Relaxed structures: Sc3Ru2Co

The outermost plane of Co on both faces of a (110) film of Sc3Ru2Co was replaced by Mg, Ni or Rh. The film has 24 atoms in its cell. They relaxed, at the in-plane lattice that an earlier step gave it.

A (110) film of Sc3Ru2Co, about 9 Å thick ({110} on the underlying cubic axes), relaxed in PBEsol:
24
Lattice="9.3805 0 0 0 4.4432 0 0 0 19.6651" pbc="T T F"
Sc 0 2.222 6.512
Sc 3.142 2.222 6.523
Sc 6.239 2.222 6.523
Ru 1.59 0 6.569
Ru 7.791 0 6.569
Co 4.69 0 6.732
Co 4.69 2.222 8.632
Sc 0 0 8.721
Sc 3.162 0 8.738
Sc 6.218 0 8.738
Ru 1.601 2.222 8.696
Ru 7.78 2.222 8.696
Sc 0 2.222 10.944
Sc 3.162 2.222 10.927
Sc 6.218 2.222 10.927
Ru 1.601 0 10.969
Co 4.69 0 11.033
Ru 7.78 0 10.969
Co 4.69 2.222 12.933
Sc 3.142 0 13.142
Sc 6.239 0 13.142
Ru 1.59 2.222 13.096
Ru 7.791 2.222 13.096
Sc 0 0 13.153

A (110) film of Sc3Ru2Co, about 9 Å thick ({110} on the underlying cubic axes), with Mg for the outermost Co, relaxed in PBEsol:
24
Lattice="9.3805 0 0 0 4.4432 0 0 0 19.6412" pbc="T T F"
Mg 4.69 0 5.435
Sc 0 2.222 6.411
Ru 1.624 0 6.513
Ru 7.756 0 6.513
Sc 3.043 2.222 6.636
Sc 6.337 2.222 6.636
Sc 0 0 8.691
Sc 3.164 0 8.715
Sc 6.216 0 8.715
Ru 1.582 2.222 8.713
Co 4.69 2.222 8.748
Ru 7.799 2.222 8.713
Ru 1.582 0 10.928
Co 4.69 0 10.893
Ru 7.799 0 10.928
Sc 3.164 2.222 10.926
Sc 6.216 2.222 10.926
Sc 0 2.222 10.95
Sc 3.043 0 13.005
Sc 6.337 0 13.005
Ru 1.624 2.222 13.128
Ru 7.756 2.222 13.128
Sc 0 0 13.23
Mg 4.69 2.222 14.206

A (110) film of Sc3Ru2Co, about 9 Å thick ({110} on the underlying cubic axes), with Ni for the outermost Co, relaxed in PBEsol:
24
Lattice="9.3805 0 0 0 4.4432 0 0 0 19.6412" pbc="T T F"
Sc 0 2.222 6.49
Sc 3.12 2.222 6.506
Sc 6.261 2.222 6.506
Ru 1.577 0 6.559
Ru 7.804 0 6.559
Ni 4.69 0 6.709
Co 4.69 2.222 8.604
Sc 0 0 8.71
Sc 3.153 0 8.737
Sc 6.228 0 8.737
Ru 1.607 2.222 8.678
Ru 7.774 2.222 8.678
Sc 0 2.222 10.932
Sc 3.153 2.222 10.904
Sc 6.228 2.222 10.904
Ru 1.607 0 10.964
Co 4.69 0 11.037
Ru 7.774 0 10.964
Ni 4.69 2.222 12.932
Sc 3.12 0 13.135
Sc 6.261 0 13.135
Ru 1.577 2.222 13.082
Ru 7.804 2.222 13.082
Sc 0 0 13.151

A (110) film of Sc3Ru2Co, about 9 Å thick ({110} on the underlying cubic axes), with Rh for the outermost Co, relaxed in PBEsol:
24
Lattice="9.3805 0 0 0 4.4432 0 0 0 19.6412" pbc="T T F"
Ru 1.539 0 6.548
Ru 7.842 0 6.548
Sc 0 2.222 6.494
Sc 3.116 2.222 6.481
Sc 6.265 2.222 6.481
Rh 4.69 0 6.59
Co 4.69 2.222 8.629
Sc 0 0 8.716
Sc 3.155 0 8.728
Sc 6.226 0 8.728
Ru 1.607 2.222 8.679
Ru 7.773 2.222 8.679
Sc 0 2.222 10.925
Sc 3.155 2.222 10.913
Sc 6.226 2.222 10.913
Ru 1.607 0 10.962
Co 4.69 0 11.012
Ru 7.773 0 10.962
Sc 0 0 13.147
Ru 1.539 2.222 13.093
Rh 4.69 2.222 13.051
Ru 7.842 2.222 13.093
Sc 3.116 0 13.161
Sc 6.265 0 13.161
